Relaxed structures: MgY2Ag

The outermost plane of Ag on both faces of a (110) film of MgY2Ag was replaced by Cu, Cd or Au. The film has 16 atoms in its cell. They relaxed, at the in-plane lattice that an earlier step gave it.

A (110) film of MgY2Ag, about 10 Å thick, relaxed in PBEsol:
16
Lattice="7.2651 0 0 0 5.1972 0 0 0 20.8135" pbc="T T F"
Mg 0 0 6.427
Y 1.928 2.599 6.588
Y 5.337 2.599 6.588
Ag 3.633 0 6.701
Y 1.883 0 9.098
Y 5.382 0 9.098
Mg 0 2.599 9.13
Ag 3.633 2.599 9.06
Mg 0 0 11.683
Y 1.883 2.599 11.716
Y 5.382 2.599 11.716
Ag 3.633 0 11.754
Ag 3.633 2.599 14.112
Y 1.928 0 14.226
Y 5.337 0 14.226
Mg 0 2.599 14.386

A (110) film of MgY2Ag, about 10 Å thick, relaxed in r2SCAN:
16
Lattice="7.2651 0 0 0 5.1972 0 0 0 20.8135" pbc="T T F"
Mg 0 0 6.354
Y 1.912 2.599 6.485
Y 5.353 2.599 6.485
Ag 3.633 0 6.633
Ag 3.633 2.599 9.003
Y 1.884 0 9.076
Y 5.381 0 9.076
Mg 0 2.599 9.103
Mg 0 0 11.711
Y 1.884 2.599 11.738
Y 5.381 2.599 11.738
Ag 3.633 0 11.811
Ag 3.633 2.599 14.181
Y 1.912 0 14.329
Y 5.353 0 14.329
Mg 0 2.599 14.459

A (110) film of MgY2Ag, about 10 Å thick, with Cu for the outermost Ag, relaxed in PBEsol:
16
Lattice="7.2651 0 0 0 5.1972 0 0 0 20.9605" pbc="T T F"
Mg 0 0 6.501
Y 1.964 2.599 6.703
Y 5.301 2.599 6.703
Cu 3.633 0 6.921
Y 1.906 0 9.135
Y 5.36 0 9.135
Mg 0 2.599 9.228
Ag 3.633 2.599 9.177
Mg 0 0 11.732
Ag 3.633 0 11.783
Y 1.906 2.599 11.825
Y 5.36 2.599 11.825
Cu 3.633 2.599 14.04
Y 1.964 0 14.258
Y 5.301 0 14.258
Mg 0 2.599 14.46

A (110) film of MgY2Ag, about 10 Å thick, with Cu for the outermost Ag, relaxed in r2SCAN:
16
Lattice="7.2651 0 0 0 5.1972 0 0 0 20.9605" pbc="T T F"
Mg 0 0 6.422
Y 1.953 2.599 6.611
Y 5.312 2.599 6.611
Cu 3.633 0 6.849
Y 1.907 0 9.104
Y 5.358 0 9.104
Ag 3.633 2.599 9.133
Mg 0 2.599 9.207
Mg 0 0 11.754
Ag 3.633 0 11.828
Y 1.907 2.599 11.857
Y 5.358 2.599 11.857
Cu 3.633 2.599 14.111
Y 1.953 0 14.35
Y 5.312 0 14.35
Mg 0 2.599 14.538

A (110) film of MgY2Ag, about 10 Å thick, with Cd for the outermost Ag, relaxed in PBEsol:
16
Lattice="7.2651 0 0 0 5.1972 0 0 0 20.9605" pbc="T T F"
Mg 0 0 6.456
Cd 3.633 0 6.55
Y 1.884 2.599 6.679
Y 5.381 2.599 6.679
Ag 3.633 2.599 9.107
Y 1.874 0 9.171
Y 5.391 0 9.171
Mg 0 2.599 9.237
Mg 0 0 11.724
Y 1.874 2.599 11.79
Y 5.391 2.599 11.79
Ag 3.633 0 11.853
Y 1.884 0 14.282
Y 5.381 0 14.282
Cd 3.633 2.599 14.41
Mg 0 2.599 14.504

A (110) film of MgY2Ag, about 10 Å thick, with Cd for the outermost Ag, relaxed in r2SCAN:
16
Lattice="7.2651 0 0 0 5.1972 0 0 0 20.9605" pbc="T T F"
Mg 0 0 6.479
Cd 3.633 0 6.543
Y 1.88 2.599 6.488
Y 5.385 2.599 6.488
Ag 3.633 2.599 8.97
Mg 0 2.599 9.123
Y 1.88 0 9.209
Y 5.385 0 9.209
Mg 0 0 11.837
Y 1.88 2.599 11.752
Y 5.385 2.599 11.752
Ag 3.633 0 11.99
Cd 3.633 2.599 14.418
Y 1.88 0 14.473
Y 5.385 0 14.473
Mg 0 2.599 14.481

A (110) film of MgY2Ag, about 10 Å thick, with Au for the outermost Ag, relaxed in PBEsol:
16
Lattice="7.2651 0 0 0 5.1972 0 0 0 20.9605" pbc="T T F"
Mg 0 0 6.508
Y 1.969 2.599 6.65
Y 5.296 2.599 6.65
Au 3.633 0 6.858
Y 1.882 0 9.164
Y 5.383 0 9.164
Mg 0 2.599 9.185
Ag 3.633 2.599 9.181
Mg 0 0 11.776
Ag 3.633 0 11.779
Y 1.882 2.599 11.797
Y 5.383 2.599 11.797
Au 3.633 2.599 14.103
Y 1.969 0 14.311
Y 5.296 0 14.311
Mg 0 2.599 14.452

A (110) film of MgY2Ag, about 10 Å thick, with Au for the outermost Ag, relaxed in r2SCAN:
16
Lattice="7.2651 0 0 0 5.1972 0 0 0 20.9605" pbc="T T F"
Mg 0 0 6.425
Y 1.954 2.599 6.547
Y 5.311 2.599 6.547
Au 3.633 0 6.787
Y 1.886 0 9.132
Y 5.379 0 9.132
Ag 3.633 2.599 9.138
Mg 0 2.599 9.16
Mg 0 0 11.8
Ag 3.633 0 11.823
Y 1.886 2.599 11.829
Y 5.379 2.599 11.829
Au 3.633 2.599 14.173
Y 1.954 0 14.413
Y 5.311 0 14.413
Mg 0 2.599 14.535
